Orthorhombic PbZn2SeTe2 from first principles

PbZn2SeTe2 was modelled from PbCd2SeTe2 (Imm2; itself made from CdTe by substitution) by replacing Cd by Zn.

r2SCAN: meta-GGA DFT (VASP), gave the structure
PBEsol: plane-wave DFT (VASP), relaxed for itself
PET-OMAD-S: machine-learned potential, relaxed for itself

Computing times, on virtual CPUs of a shared server
Method | k-points | One run
r2SCAN (VASP) | 6×6×6 | 4.2 min on 4 CPUs
PBEsol (VASP) | 6×6×6 | 1.8 min on 1 CPU
PET-OMAD-S | n/a | under 1 s on 1 CPU
One run is the wall time to compute the 6-atom cell from scratch, at fixed geometry with those k-points, plus any analysis of its bands, orbitals and charges, which differs between methods.

A machine-learned potential finds that this structure, once disturbed, distorts and gains at least 28 meV per atom. Spin-orbit coupling is left out of the properties listed below, though the crystal holds Pb and Te.

{"space_group": "Imm2 (No. 44)", "abc_angstrom": [4.302, 4.447, 19.949], "angles": [90, 90, 90], "sites": [["Se", "2b", 0.5, 0, 0.3934], ["Zn", "2a", 0, 0, 0.3285], ["Zn", "2a", 0, 0, 0.678], ["Te", "2b", 0, 0.5, 0.2548], ["Te", "2b", 0.5, 0, 0.1043], ["Pb", "2a", 0, 0, 0.991]]}

At 0 K, PET-OMAD-S finds it unstable against strain.

Property | Method and value
Band gap (eV) | r2SCAN gives 1.08, PBEsol gives 0.73
Formation energy (eV/atom) | r2SCAN gives −0.482, PBEsol gives −0.317, PET-OMAD-S gives −0.330
Volume per atom (Å³) | r2SCAN gives 31.81, PBEsol gives 31.07, PET-OMAD-S gives 31.06

In r2SCAN the gap is indirect; the valence edge is mainly Te p and Se p.